Computed properties of CaTl2Sn (P4/mmm)

CaTl2Sn was built from CaPb3 (Pm-3m) by replacing 33.3% of the Pb by Sn in an ordered pattern, then replacing Pb by Tl.

Method
The geometry is from r2SCAN (VASP, 500 eV cutoff) under symmetry constraints. Values from PBEsol (VASP) and the machine-learned potential PET-OMAD-S follow a separate relaxation.

Computing times, on virtual CPUs of a shared Intel Xeon server
Method | k-points | One run
r2SCAN (VASP) | 8×8×8 | not given
r2SCAN (GPAW) | 8×8×8 | 2.5 min on 4 CPUs
PBEsol (VASP) | 8×8×8 | not given
PET-OMAD-S | n/a | under 1 s on 1 CPU
One run is the wall time to compute the 4-atom cell from scratch, at fixed geometry with those k-points, plus any analysis of its bands, orbitals and charges, which differs between methods.

The Fermi velocity is from interpolated bands, which at times puts it 10 to 20% too low. The density of states is a broadened average over interpolated bands, and can be 20% or more from the value at the Fermi level itself.

Structure
The crystal is tetragonal, P4/mmm (No. 123), with a = 4.751 Å, c = 4.917 Å. Its sites are Ca 1a (0, 0, 0); Sn 1c (1/2, 1/2, 0); Tl 2e (0, 1/2, 1/2).

Stability
At 0 K, PET-OMAD-S finds no imaginary vibration in a supercell of 32 atoms.

Properties
Formation energy (eV/atom): r2SCAN gives −0.312, PBEsol gives −0.347, PET-OMAD-S gives −0.343
Volume per atom (Å³): r2SCAN gives 27.74, PBEsol gives 26.64, PET-OMAD-S gives 26.53
Bulk modulus (GPa): PET-OMAD-S gives 41
Density of states at E_F (states/eV per atom): r2SCAN gives 0.50, PBEsol gives 0.52
Mean Fermi velocity (10⁵ m/s): r2SCAN gives 7.3, PBEsol gives 7.0

It has no band gap in r2SCAN, and the states at the Fermi level are mainly Sn p and Tl p.